Relaxed structures: CaIrO3

Hydrostatic pressure was applied to CaIrO3. The atoms and the lattice relaxed at each pressure.

CaIrO3 (P6322), relaxed in mBEEF (VASP):
{"group": "P6_322", "cell": {"a": 5.566, "c": 5.137}, "sites": [["Ca", "2c", "1/3", "2/3", 0.25], ["Ir", "2b", 0, 0, 0.25], ["O", "6g", 0, 0.2801, 0.5]]}

CaIrO3 (P6322), at 2 GPa, relaxed in r2SCAN (our DFT code):
{"group": "P6_322", "cell": {"a": 5.439, "c": 5.181}, "sites": [["Ca", "2c", "1/3", "2/3", 0.25], ["Ir", "2b", 0, 0, 0.25], ["O", "6g", 0, 0.2848, 0.5]]}

CaIrO3 (P6322), at 2 GPa, relaxed in PBEsol (our DFT code):
{"group": "P6_322", "cell": {"a": 5.397, "c": 5.193}, "sites": [["Ca", "2c", "1/3", "2/3", 0.25], ["Ir", "2b", 0, 0, 0.25], ["O", "6g", 0, 0.285, 0.5]]}

CaIrO3 (P6322), at 2 GPa, relaxed in LDA (VASP):
{"group": "P6_322", "cell": {"a": 5.332, "c": 5.197}, "sites": [["Ca", "2c", "1/3", "2/3", 0.25], ["Ir", "2b", 0, 0, 0.25], ["O", "6g", 0, 0.2875, 0.5]]}

CaIrO3 (P6322), at 2 GPa, relaxed in r2SCAN+SOC (our DFT code):
{"group": "P6_322", "cell": {"a": 5.444, "c": 5.189}, "sites": [["Ca", "2c", "1/3", "2/3", 0.25], ["Ir", "2b", 0, 0, 0.25], ["O", "6g", 0, 0.2847, 0.5]]}

CaIrO3 (P6322), at 2 GPa, relaxed in mBEEF (VASP):
{"group": "P6_322", "cell": {"a": 5.525, "c": 5.125}, "sites": [["Ca", "2c", "1/3", "2/3", 0.25], ["Ir", "2b", 0, 0, 0.25], ["O", "6g", 0, 0.2817, 0.5]]}

CaIrO3 (P6322), at 2 GPa, relaxed in HSE06 (our DFT code):
{"group": "P6_322", "cell": {"a": 5.496, "c": 5.07}, "sites": [["Ca", "2c", "1/3", "2/3", 0.25], ["Ir", "2b", 0, 0, 0.25], ["O", "6g", 0, 0.2836, 0.5]]}

CaIrO3 (P6322), at 4 GPa, relaxed in r2SCAN (our DFT code):
{"group": "P6_322", "cell": {"a": 5.401, "c": 5.17}, "sites": [["Ca", "2c", "1/3", "2/3", 0.25], ["Ir", "2b", 0, 0, 0.25], ["O", "6g", 0, 0.2863, 0.5]]}

CaIrO3 (P6322), at 4 GPa, relaxed in PBEsol (our DFT code):
{"group": "P6_322", "cell": {"a": 5.358, "c": 5.183}, "sites": [["Ca", "2c", "1/3", "2/3", 0.25], ["Ir", "2b", 0, 0, 0.25], ["O", "6g", 0, 0.2866, 0.5]]}

CaIrO3 (P6322), at 4 GPa, relaxed in LDA (VASP):
{"group": "P6_322", "cell": {"a": 5.296, "c": 5.188}, "sites": [["Ca", "2c", "1/3", "2/3", 0.25], ["Ir", "2b", 0, 0, 0.25], ["O", "6g", 0, 0.289, 0.5]]}

CaIrO3 (P6322), at 4 GPa, relaxed in r2SCAN+SOC (our DFT code):
{"group": "P6_322", "cell": {"a": 5.405, "c": 5.178}, "sites": [["Ca", "2c", "1/3", "2/3", 0.25], ["Ir", "2b", 0, 0, 0.25], ["O", "6g", 0, 0.2862, 0.5]]}

CaIrO3 (P6322), at 4 GPa, relaxed in mBEEF (VASP):
{"group": "P6_322", "cell": {"a": 5.488, "c": 5.113}, "sites": [["Ca", "2c", "1/3", "2/3", 0.25], ["Ir", "2b", 0, 0, 0.25], ["O", "6g", 0, 0.2831, 0.5]]}

CaIrO3 (P6322), at 4 GPa, relaxed in HSE06 (our DFT code):
{"group": "P6_322", "cell": {"a": 5.458, "c": 5.06}, "sites": [["Ca", "2c", "1/3", "2/3", 0.25], ["Ir", "2b", 0, 0, 0.25], ["O", "6g", 0, 0.2852, 0.5]]}

CaIrO3 (P6322), at 6 GPa, relaxed in r2SCAN (our DFT code):
{"group": "P6_322", "cell": {"a": 5.366, "c": 5.16}, "sites": [["Ca", "2c", "1/3", "2/3", 0.25], ["Ir", "2b", 0, 0, 0.25], ["O", "6g", 0, 0.2877, 0.5]]}

CaIrO3 (P6322), at 6 GPa, relaxed in PBEsol (our DFT code):
{"group": "P6_322", "cell": {"a": 5.322, "c": 5.173}, "sites": [["Ca", "2c", "1/3", "2/3", 0.25], ["Ir", "2b", 0, 0, 0.25], ["O", "6g", 0, 0.288, 0.5]]}

CaIrO3 (P6322), at 6 GPa, relaxed in LDA (VASP):
{"group": "P6_322", "cell": {"a": 5.263, "c": 5.18}, "sites": [["Ca", "2c", "1/3", "2/3", 0.25], ["Ir", "2b", 0, 0, 0.25], ["O", "6g", 0, 0.2903, 0.5]]}

CaIrO3 (P6322), at 6 GPa, relaxed in r2SCAN+SOC (our DFT code):
{"group": "P6_322", "cell": {"a": 5.37, "c": 5.167}, "sites": [["Ca", "2c", "1/3", "2/3", 0.25], ["Ir", "2b", 0, 0, 0.25], ["O", "6g", 0, 0.2876, 0.5]]}

CaIrO3 (P6322), at 6 GPa, relaxed in mBEEF (VASP):
{"group": "P6_322", "cell": {"a": 5.458, "c": 5.094}, "sites": [["Ca", "2c", "1/3", "2/3", 0.25], ["Ir", "2b", 0, 0, 0.25], ["O", "6g", 0, 0.2846, 0.5]]}

CaIrO3 (P6322), at 6 GPa, relaxed in HSE06 (our DFT code):
{"group": "P6_322", "cell": {"a": 5.422, "c": 5.051}, "sites": [["Ca", "2c", "1/3", "2/3", 0.25], ["Ir", "2b", 0, 0, 0.25], ["O", "6g", 0, 0.2866, 0.5]]}
